Computed properties of GaAl5PSb2As3 (Pm)

This crystal was derived from GaAl5PAs5 (Pm; itself made from AlAs by substitution) by replacing 40% of the As by Sb in an ordered pattern.

Structure relaxed by PBE in the program VASP. Also run on that structure: G0W0@PBE (VASP). Relaxed separately: the machine-learned potential PET-OMat-S.

Computing times, on virtual CPUs of a shared server
Method | k-points | One run
PBE (VASP) | 4×7×3 | not given
HSE06@PBE (GPAW) | 2×4×2 | 5.5 min on 2 CPUs
G0W0@PBE (VASP) | 2×3×1 | not given
PET-OMat-S | n/a | under 1 s on 1 CPU
One run is the wall time to compute the 12-atom cell from scratch, at fixed geometry with those k-points, plus any analysis of its bands, orbitals and charges, which differs between methods.

The G0W0@PBE gap is rough, as its k-mesh is coarse. The formation energy's elemental references include orthorhombic P.

data_GaAl5PSb2As3
_symmetry_space_group_name_H-M 'Pm'
_symmetry_Int_Tables_number 6
_cell_length_a 7.177
_cell_length_b 4.144
_cell_length_c 10.152
_cell_angle_alpha 90
_cell_angle_beta 90.05
_cell_angle_gamma 90
loop_
_atom_site_label
_atom_site_fract_x
_atom_site_fract_y
_atom_site_fract_z
Al1 0.9879 0 0.0128
Al2 0.5117 0.5 0.0079
Al3 0.6527 0 0.677
Al4 0.8392 0.5 0.3188
Al5 0.3288 0 0.3273
P1 0.0005 0 0.2501
Ga1 0.1787 0.5 0.6574
Sb1 0.1684 0.5 0.9179
As1 0.6647 0 0.9244
Sb2 0.8305 0.5 0.5797
As2 0.3367 0 0.5755
As3 0.5003 0.5 0.251

At 0 K, PET-OMat-S finds no imaginary vibration in a supercell of 24 atoms. Its PBE energy of mixing from GaAl5PAs5 and GaAl5PSb5 in the Pm structure is +26 meV/atom.

Band gap (eV): PBE gives 0.57, G0W0@PBE gives 1.23
Formation energy (eV/atom): PBE gives −0.346, PET-OMat-S gives −0.339
Volume per atom (Å³): PBE gives 25.16, PET-OMat-S gives 25.17
Bulk modulus (GPa): PET-OMat-S gives 60
Harmonic-mean electron mass (m_e): PBE gives 0.106

In PBE the gap is direct; the valence edge is mainly Sb p and As p.